CaBSnN (P4/nmm)

The starting structure is that of LaNiBN (P4/nmm), with Ni replaced by Sn and La replaced by Ca.

Method
Quantum ESPRESSO relaxed the cell in PBEsol, with GBRV 1.5 ultrasoft PBEsol pseudopotentials, cutoffs of 60 Ry for the orbitals and 480 Ry for the density, and Gaussian smearing of 0.1 eV. A copy was also relaxed with the machine-learned potential PET-OMAD-S.

Computing times, on virtual CPUs of a shared server
Method | k-points | One run
PBEsol (Quantum ESPRESSO) | 9×9×4 | 2 min on 6 CPUs
LAK (VASP) | 9×9×4 | not given
PET-OMAD-S | n/a | under 1 s on 1 CPU
One run is the wall time to compute the 8-atom cell from scratch, at fixed geometry with those k-points, plus any analysis of its bands, orbitals and charges, which differs between methods.

A machine-learned potential finds that this structure, once disturbed, distorts and gains at least 194 meV per atom. The density of states is a broadened average over interpolated bands, and can be 20% or more from the value at the Fermi level itself.

Structure
The crystal is tetragonal (P4/nmm). Its primitive cell in POSCAR format:
CaBSnN
1.0
4.0189 0 0
0 4.0189 0
0 0 8.501
B N Ca Sn
2 2 2 2
Direct
0.5 0 0.7269
0 0.5 0.2731
0 0.5 0.1166
0.5 0 0.8834
0.5 0 0.1527
0 0.5 0.8473
0.5 0.5 0.5
0 0 0.5

Properties
Property | PBEsol | PET-OMAD-S
Formation energy (eV/atom) | −0.396 | −0.359
Volume per atom (Å³) | 17.16 | 17.01
Density of states at E_F (states/eV per atom) | 0.23 | n/a

It has no band gap in PBEsol. Local-orbital optB88-vdW in the program SIESTA disagrees on the formation energy, giving −0.576 eV/atom.

Stability
At 0 K, PET-OMAD-S finds it unstable, with imaginary vibration at the zone centre (down to 100i cm⁻¹).